FePd (I41/amd)

This crystal was built from FePt (I41/amd) by replacing Pt by Pd.

Method
The geometry is from r2SCAN (our DFT code, 500 eV cutoff) under symmetry constraints. Values from the hybrid HSE06 (our DFT code) and PBEsol (our DFT code) follow a separate relaxation.

Computing times, on virtual CPUs of a shared AMD EPYC server
Method | k-points | One run
r2SCAN (our DFT code) | 13×13×13 | 96 s on 1 CPU
r2SCAN (VASP) | 13×13×13 | not given
PBEsol (our DFT code) | 13×13×13 | 57 s on 1 CPU
r2SCAN+SOC (VASP) | 13×13×13 | not given
LAK (VASP) | 13×13×13 | not given
OFR2 (VASP) | 13×13×13 | not given
HSE06 (our DFT code) | 11×11×11 | 45 s on 16 CPUs
PBEsol+DMFT (w2dynamics) | 16×16×16 | not given
One run is the wall time to compute the 4-atom cell from scratch, at fixed geometry with those k-points, plus any analysis of its bands, orbitals and charges, which differs between methods. DMFT's k-points and times are for primitive cells, which can have fewer atoms, and one run covers its bands and all the iterations of its loop.

r2SCAN tends to overstate a metal's moments. HSE06 tends to make a metal's bands too wide and its moments too large, so a GGA is often nearer to measurement. The spins were started parallel, and another order may lie lower.

Structure
The crystal is tetragonal (I41/amd). Its primitive cell in extended XYZ format, in Å:
4
Lattice="1.8786 1.8807 3.8944 -1.8786 -1.8807 3.8944 1.8807 -1.8786 -3.8944" pbc="T T T"
Fe 0.001 -1.88 1.947
Fe 0 0 3.894
Pd 0 0 0
Pd 1.88 0.001 1.947

Stability
At 0 K, r2SCAN finds it unstable, with imaginary vibration at the zone centre (down to 237i cm⁻¹), though PBEsol finds no imaginary vibration at the zone centre.

Properties
Formation energy (eV/atom): r2SCAN gives −0.073, HSE06 gives −0.262, PBEsol gives 0.018
Spin moment per atom (μB): r2SCAN gives 1.76, HSE06 gives 1.85, PBEsol gives 1.63
Volume per atom (Å³): r2SCAN gives 13.76, HSE06 gives 14.10, PBEsol gives 13.24
Bulk modulus (GPa): PBEsol gives 193

It has no band gap in r2SCAN, and the states at the Fermi level are mainly Fe d. It has none in HSE06 either. Dynamical mean-field theory (PBEsol+DMFT in w2dynamics; U = 6.6 eV and J = 0.82 eV on Fe d; U = 5.1 eV and J = 0.7 eV on Pd d) describes the paramagnet at 600 K. Such results depend on U and J. The paramagnet is a metal whose carriers scatter strongly off the large moments of Fe, so no mass enhancement is given. It has unscreened d moments of up to 2.8 μB.

Experiment
The measured saturation moment per atom is 1.604 μB (quoted by Burzo et al., 2010; one of 2 reports; on samples of about this composition whose sites are disordered; it includes the orbital moment), while r2SCAN gives 1.76 μB. The measured ordered moment of Fe is 2.85 μB (quoted by Burzo et al., 2010; one of 2 reports; on samples of about this composition whose sites are disordered; it includes the orbital moment), while r2SCAN gives 3.28 μB.